Trigonal Ta3W3Ru7 from first principles

Ta3W3Ru7 was derived from Ti3W3Ru7 (R3m; itself made from Nb6Co7 by substitution) by replacing Ti by Ta.

How was it computed?
Quantum ESPRESSO relaxed the cell in PBEsol, with GBRV 1.5 ultrasoft PBEsol pseudopotentials, cutoffs of 50 Ry for the orbitals and 400 Ry for the density, and Gaussian smearing of 0.1 eV. A copy was also relaxed with the machine-learned potential MACE-MPA-0.

Computing times, on virtual CPUs of a shared server
Method | k-points | One run
PBEsol (Quantum ESPRESSO) | 7×7×7 | 4.5 min on 16 CPUs
MACE-MPA-0 | n/a | under 1 s on 1 CPU
One run is the wall time to compute the 13-atom cell from scratch, at fixed geometry with those k-points, plus any analysis of its bands, orbitals and charges, which differs between methods.

A machine-learned potential finds that this structure, once disturbed, distorts and gains at least 12 meV per atom. The density of states is a broadened average over interpolated bands, and can be 20% or more from the value at the Fermi level itself.

What does the calculation predict?
Property | Method and value
Formation energy (eV/atom) | PBEsol gives 0.043, MACE-MPA-0 gives 0.025
Volume per atom (Å³) | PBEsol gives 15.10, MACE-MPA-0 gives 15.37
Bulk modulus (GPa) | MACE-MPA-0 gives 263
Density of states within 0.4 eV of E_F (states/eV per atom) | PBEsol gives 1.10

It has no band gap in PBEsol.

What is known of its stability?
At 0 K, MACE-MPA-0 finds it unstable, with imaginary vibration at the zone centre (down to 41i cm⁻¹). In PBEsol it is unstable against its elements.

Where are the atoms?
data_Ta3W3Ru7
_symmetry_space_group_name_H-M 'R3m'
_symmetry_Int_Tables_number 160
_cell_length_a 5.038
_cell_length_b 5.038
_cell_length_c 26.785
_cell_angle_alpha 90
_cell_angle_beta 90
_cell_angle_gamma 120
loop_
_atom_site_label
_atom_site_fract_x
_atom_site_fract_y
_atom_site_fract_z
Ta1 0 0 0.1659
Ta2 0 0 0.4512
Ta3 0 0 0.5491
Ru1 0 0 0.9997
Ru2 0.3302 0.1651 0.2566
Ru3 0.3388 0.1694 0.0763
W1 0 0 0.834
W2 0 0 0.3483
W3 0 0 0.6531